Pt7Li3 (C2/m)

This crystal was modelled from Ni7Cu3 (C2/m) by replacing Cu by Li, then replacing Ni by Pt.

VASP relaxed the cell in PBEsol, with PBE PAW potentials (Li_sv, Pt), a 520 eV cutoff, Gaussian smearing of 0.1 eV. A copy was also relaxed with the machine-learned potential PET-OMat-S.

Computing times, on virtual CPUs of a shared AMD EPYC server
Method | k-points | One run
PBEsol (VASP) | 9×9×6 | not given
r2SCAN (GPAW) | 9×9×6 | 19 min on 8 CPUs
OFR2 (VASP) | 9×9×6 | not given
PET-OMat-S | n/a | under 1 s on 1 CPU
One run is the wall time to compute the 10-atom cell from scratch, at fixed geometry with those k-points, plus any analysis of its bands, orbitals and charges, which differs between methods.

The density of states is a broadened average over interpolated bands, and can be 20% or more from the value at the Fermi level itself.

Property | PBEsol | PET-OMat-S
Formation energy (eV/atom) | −0.385 | −0.426
Volume per atom (Å³) | 13.97 | 14.51
Bulk modulus (GPa) | n/a | 162
Density of states at E_F (states/eV per atom) | 0.62 | n/a

It has no band gap in PBEsol, and the states at the Fermi level are mainly Pt d.

At 0 K, PET-OMat-S finds no imaginary vibration in a supercell of 80 atoms.

data_Pt7Li3
_symmetry_space_group_name_H-M 'C2/m'
_symmetry_Int_Tables_number 12
_cell_length_a 13.79
_cell_length_b 3.831
_cell_length_c 5.388
_cell_angle_alpha 90
_cell_angle_beta 101.05
_cell_angle_gamma 90
loop_
_atom_site_label
_atom_site_fract_x
_atom_site_fract_y
_atom_site_fract_z
Pt1 0 0 0
Pt2 0.1988 0 0.5926
Pt3 0.6025 0 0.2875
Pt4 0.4014 0 0.2173
Li1 0 0 0.5
Li2 0.1969 0 0.0874